Relaxed structures: In2GaAl5N8

One point defect at a time was put into In2GaAl5N8: N vacancy (site 7 of 8); N vacancy (site 8 of 8); Ga-on-In antisite (site 1 of 2). The perfect cell has 32 atoms. Its lattice was held, and the atoms relaxed.

In2GaAl5N8 (Cm), relaxed in r2SCAN+rVV10:
{"group": "Cm", "cell": {"a": 11.827, "b": 3.202, "c": 11.191, "beta": 118.45}, "sites": [["Al", "2a", 0.2483, 0, 0.9516], ["Al", "2a", 0.2557, 0, 0.4642], ["Al", "2a", 0.4921, 0.5, 0.1544], ["Al", "2a", 0.4967, 0, 0.913], ["Al", "2a", 0.4996, 0.5, 0.6763], ["Ga", "2a", 0.2518, 0.5, 0.7136], ["In", "2a", 0.012, 0.5, 0.424], ["In", "2a", 0.2418, 0.5, 0.2023], ["N", "2a", 0.0381, 0.5, 0.0972], ["N", "2a", 0.06, 0, 0.8675], ["N", "2a", 0.0627, 0.5, 0.6354], ["N", "2a", 0.0753, 0, 0.3483], ["N", "2a", 0.3089, 0.5, 0.0556], ["N", "2a", 0.3116, 0.5, 0.575], ["N", "2a", 0.3127, 0, 0.3377], ["N", "2a", 0.3129, 0, 0.8241]]}

A neutral N vacancy (site 7 of 8) in In2GaAl5N8 (Cm), 32-atom cell, relaxed in r2SCAN:
31
Lattice="5.9247 -1.6038 0.0019 0 -6.4151 0 -0.5766 1.6038 -9.8589" pbc="T T T"
N 2.792 -3.211 -9.318
N 2.799 0.01 -9.331
N 5.303 -4.814 -8.909
N 5.277 -1.599 -8.886
Al 4.431 -3.225 -8.323
Al 4.429 0.02 -8.316
In 1.23 0.021 -7.858
In 1.235 -3.241 -7.837
N 1.318 -1.599 -6.551
N 1.406 -4.831 -6.469
N 4.383 -6.383 -6.4
N 4.34 -3.243 -6.428
In 3.227 -1.601 -5.706
In 3.243 -4.812 -5.393
Al -0.002 -4.825 -5.292
Al -0.053 -1.621 -5.333
N 0.143 -3.216 -4.231
N -0.011 -0.033 -4.208
N 2.671 -1.583 -3.598
Al 1.691 -3.152 -3.18
Al 1.609 -0.059 -3.191
Ga 4.554 -4.79 -2.948
Ga 4.481 -1.595 -2.833
N 4.63 -6.377 -1.778
N 4.634 -3.22 -1.76
N 1.402 -6.414 -1.315
N 1.428 -3.204 -1.31
Al 0.415 -4.8 -0.874
Al 0.406 -1.607 -0.84
Al 3.204 -6.402 -0.494
Al 3.213 -3.212 -0.471

A neutral N vacancy (site 7 of 8) in In2GaAl5N8 (Cm), 32-atom cell, relaxed in PBEsol:
31
Lattice="5.9236 -1.6058 0.0083 0 -6.4232 0 -0.5872 1.6058 -9.8558" pbc="T T T"
N 2.777 -3.215 -9.308
N 2.783 0.01 -9.321
N 5.29 -4.821 -8.898
N 5.263 -1.6 -8.875
Al 4.418 -3.229 -8.311
Al 4.414 0.02 -8.304
In 1.214 0.022 -7.855
In 1.22 -3.245 -7.834
N 1.308 -1.601 -6.553
N 1.397 -4.836 -6.47
N 4.366 -6.389 -6.386
N 4.327 -3.25 -6.414
In 3.214 -1.605 -5.706
In 3.226 -4.818 -5.386
Al -0.014 -4.832 -5.287
Al -0.062 -1.624 -5.323
N 0.139 -3.223 -4.225
N -0.006 -0.031 -4.204
N 2.679 -1.584 -3.601
Al 1.701 -3.158 -3.185
Al 1.621 -0.056 -3.196
Ga 4.549 -4.797 -2.938
Ga 4.485 -1.598 -2.828
N 4.629 -6.386 -1.774
N 4.633 -3.224 -1.757
N 1.406 -6.42 -1.316
N 1.432 -3.21 -1.31
Al 0.418 -4.807 -0.876
Al 0.41 -1.609 -0.844
Al 3.202 -6.411 -0.488
Al 3.211 -3.216 -0.465

A neutral N vacancy (site 7 of 8) in In2GaAl5N8 (Cm), 32-atom cell, relaxed in r2SCAN+rVV10:
31
Lattice="5.9134 -1.6012 0.0027 0 -6.4049 0 -0.5769 1.6012 -9.8395" pbc="T T T"
N 2.784 -3.206 -9.299
N 2.792 0.01 -9.313
N 5.291 -4.807 -8.891
N 5.265 -1.596 -8.867
Al 4.421 -3.22 -8.305
Al 4.418 0.02 -8.299
In 1.231 -3.237 -7.821
In 1.226 0.021 -7.843
N 1.405 -4.824 -6.455
N 1.316 -1.597 -6.538
N 4.374 -6.372 -6.387
N 4.331 -3.239 -6.415
In 3.221 -1.599 -5.694
In 3.236 -4.805 -5.38
Al -0.003 -4.818 -5.281
Al -0.053 -1.619 -5.32
N 0.142 -3.212 -4.222
N -0.012 -0.032 -4.2
N 2.666 -1.58 -3.591
Al 1.691 -3.151 -3.175
Al 1.608 -0.056 -3.186
Ga 4.542 -4.782 -2.943
Ga 4.473 -1.593 -2.827
N 4.621 -6.366 -1.775
N 4.624 -3.216 -1.757
N 1.399 -6.403 -1.312
N 1.426 -3.199 -1.307
Al 0.414 -4.792 -0.873
Al 0.405 -1.605 -0.84
Al 3.197 -6.392 -0.493
Al 3.206 -3.207 -0.469

A neutral N vacancy (site 8 of 8) in In2GaAl5N8 (Cm), 32-atom cell, spin-polarized, relaxed in r2SCAN:
31
Lattice="5.9247 -1.6038 0.0019 0 -6.4151 0 -0.5766 1.6038 -9.8589" pbc="T T T"
N 2.778 -3.202 -9.324
N 2.772 -0.003 -9.322
N 5.244 -1.602 -8.966
N 5.276 -4.812 -8.909
Al 4.422 -3.212 -8.351
Al 4.419 0.005 -8.348
In 1.18 0.008 -7.859
In 1.196 -3.214 -7.848
N 1.321 -4.816 -6.511
N 1.318 -1.598 -6.533
N 4.386 -6.421 -6.438
N 4.38 -3.201 -6.442
In 3.237 -4.813 -5.675
In 3.224 -1.602 -5.676
Al -0.04 -4.816 -5.265
Al -0.033 -1.6 -5.281
N 0.034 -3.2 -4.185
N 0.043 -0.009 -4.175
N 2.708 -4.801 -3.588
N 2.704 -1.612 -3.589
Al 1.744 -6.413 -3.205
Al 1.728 -3.208 -3.218
Ga 4.53 -4.751 -2.735
Ga 4.523 -1.667 -2.736
N 4.652 -6.417 -1.726
N 1.429 -6.412 -1.32
N 1.428 -3.212 -1.324
Al 0.414 -4.819 -0.865
Al 0.486 -1.599 -0.879
Al 3.213 -6.413 -0.491
Al 3.163 -3.207 -0.461

A neutral N vacancy (site 8 of 8) in In2GaAl5N8 (Cm), 32-atom cell, spin-polarized, relaxed in PBEsol:
31
Lattice="5.9236 -1.6058 0.0083 0 -6.4232 0 -0.5872 1.6058 -9.8558" pbc="T T T"
N 2.764 -3.207 -9.316
N 2.759 -0.004 -9.314
N 5.228 -1.604 -8.955
N 5.263 -4.818 -8.896
Al 4.408 -3.216 -8.338
Al 4.406 0.005 -8.336
In 1.166 0.008 -7.86
In 1.183 -3.218 -7.846
N 1.312 -4.823 -6.514
N 1.309 -1.599 -6.537
N 4.376 -6.429 -6.424
N 4.369 -3.205 -6.428
In 3.225 -4.819 -5.674
In 3.212 -1.603 -5.675
Al -0.048 -4.822 -5.255
Al -0.041 -1.601 -5.274
N 0.032 -3.202 -4.178
N 0.044 -0.01 -4.168
N 2.713 -4.806 -3.587
N 2.71 -1.615 -3.587
Al 1.748 -6.422 -3.204
Al 1.729 -3.212 -3.218
Ga 4.528 -4.756 -2.729
Ga 4.525 -1.672 -2.731
N 4.652 -6.426 -1.723
N 1.43 -6.42 -1.317
N 1.427 -3.216 -1.323
Al 0.417 -4.825 -0.865
Al 0.479 -1.601 -0.884
Al 3.21 -6.422 -0.486
Al 3.168 -3.212 -0.464

A neutral N vacancy (site 8 of 8) in In2GaAl5N8 (Cm), 32-atom cell, spin-polarized, relaxed in r2SCAN+rVV10:
31
Lattice="5.9134 -1.6012 0.0027 0 -6.4049 0 -0.5769 1.6012 -9.8395" pbc="T T T"
N 2.77 -3.197 -9.307
N 2.764 -0.003 -9.303
N 5.264 -4.804 -8.891
N 5.23 -1.6 -8.949
Al 4.411 -3.207 -8.334
Al 4.408 0.005 -8.331
In 1.193 -3.209 -7.832
In 1.174 0.008 -7.844
N 1.319 -4.809 -6.497
N 1.316 -1.595 -6.52
N 4.379 -6.411 -6.425
N 4.373 -3.196 -6.429
In 3.232 -4.805 -5.663
In 3.219 -1.599 -5.664
Al -0.04 -4.808 -5.252
Al -0.034 -1.598 -5.269
N 0.032 -3.195 -4.175
N 0.041 -0.01 -4.165
N 2.705 -4.793 -3.58
N 2.7 -1.609 -3.581
Al 1.742 -6.403 -3.199
Al 1.724 -3.203 -3.212
Ga 4.522 -4.741 -2.727
Ga 4.514 -1.666 -2.728
N 4.643 -6.407 -1.723
N 1.425 -6.403 -1.317
N 1.425 -3.207 -1.322
Al 0.414 -4.812 -0.864
Al 0.479 -1.598 -0.881
Al 3.205 -6.403 -0.49
Al 3.159 -3.201 -0.463

A neutral Ga-on-In antisite (site 1 of 2) in In2GaAl5N8 (Cm), 32-atom cell, relaxed in r2SCAN:
32
Lattice="5.9247 -1.6038 0.0019 0 -6.4151 0 -0.5766 1.6038 -9.8589" pbc="T T T"
N 2.816 -3.196 -9.298
N 2.704 -0.009 -9.194
N 5.273 -4.822 -8.894
N 5.403 -1.596 -8.823
Al 4.466 -3.196 -8.318
Al 4.435 -0.013 -8.3
In 1.217 -3.215 -7.876
Ga 1.202 0.002 -7.86
N 1.296 -4.919 -6.641
N 1.273 -1.501 -6.649
N 4.366 -6.419 -6.403
N 4.328 -3.204 -6.414
In 3.181 -4.827 -5.706
In 3.16 -1.588 -5.713
Al -0.022 -4.834 -5.315
Al -0.042 -1.582 -5.321
N 0.064 -3.205 -4.228
N 0.057 -0.003 -4.195
N 2.699 -4.808 -3.608
N 2.697 -1.605 -3.612
Al 1.738 -6.416 -3.183
Al 1.731 -3.205 -3.196
Ga 4.524 -4.805 -2.824
Ga 4.523 -1.608 -2.831
N 4.645 -6.422 -1.726
N 4.657 -3.197 -1.698
N 1.438 -6.413 -1.295
N 1.423 -3.208 -1.306
Al 0.427 -4.815 -0.853
Al 0.454 -1.599 -0.82
Al 3.209 -6.422 -0.435
Al 3.187 -3.198 -0.446

A neutral Ga-on-In antisite (site 1 of 2) in In2GaAl5N8 (Cm), 32-atom cell, relaxed in PBEsol:
32
Lattice="5.9236 -1.6058 0.0083 0 -6.4232 0 -0.5872 1.6058 -9.8558" pbc="T T T"
N 2.804 -3.199 -9.289
N 2.695 -0.01 -9.185
N 5.258 -4.827 -8.885
N 5.391 -1.599 -8.813
Al 4.454 -3.2 -8.308
Al 4.425 -0.014 -8.289
In 1.202 -3.219 -7.873
Ga 1.191 0.002 -7.858
N 1.266 -1.503 -6.65
N 1.289 -4.925 -6.642
N 4.357 -6.427 -6.391
N 4.319 -3.208 -6.402
In 3.169 -4.833 -5.704
In 3.148 -1.59 -5.71
Al -0.026 -4.84 -5.31
Al -0.047 -1.584 -5.317
N 0.06 -3.208 -4.226
N 0.052 -0.003 -4.192
N 2.699 -4.814 -3.605
N 2.696 -1.608 -3.608
Al 1.737 -6.424 -3.184
Al 1.729 -3.21 -3.197
Ga 4.522 -4.811 -2.817
Ga 4.519 -1.61 -2.824
N 4.642 -6.43 -1.72
N 4.657 -3.201 -1.693
N 1.438 -6.421 -1.295
N 1.423 -3.212 -1.304
Al 0.428 -4.822 -0.854
Al 0.455 -1.601 -0.82
Al 3.207 -6.431 -0.427
Al 3.185 -3.201 -0.441

A neutral Ga-on-In antisite (site 1 of 2) in In2GaAl5N8 (Cm), 32-atom cell, relaxed in r2SCAN+rVV10:
32
Lattice="5.9134 -1.6012 0.0027 0 -6.4049 0 -0.5769 1.6012 -9.8395" pbc="T T T"
N 2.811 -3.19 -9.279
N 2.699 -0.01 -9.174
N 5.261 -4.814 -8.877
N 5.393 -1.594 -8.806
Al 4.457 -3.191 -8.302
Al 4.427 -0.013 -8.282
In 1.213 -3.21 -7.861
Ga 1.199 0.002 -7.845
N 1.292 -4.913 -6.627
N 1.269 -1.498 -6.635
N 4.359 -6.409 -6.39
N 4.321 -3.199 -6.402
In 3.175 -4.82 -5.695
In 3.154 -1.585 -5.701
Al -0.022 -4.827 -5.304
Al -0.043 -1.579 -5.311
N 0.062 -3.199 -4.22
N 0.054 -0.003 -4.186
N 2.693 -4.801 -3.599
N 2.691 -1.603 -3.603
Al 1.734 -6.406 -3.178
Al 1.727 -3.2 -3.19
Ga 4.515 -4.797 -2.816
Ga 4.513 -1.605 -2.824
N 4.635 -6.412 -1.721
N 4.648 -3.192 -1.693
N 1.434 -6.402 -1.294
N 1.419 -3.203 -1.304
Al 0.426 -4.808 -0.852
Al 0.453 -1.596 -0.819
Al 3.202 -6.412 -0.432
Al 3.179 -3.192 -0.444
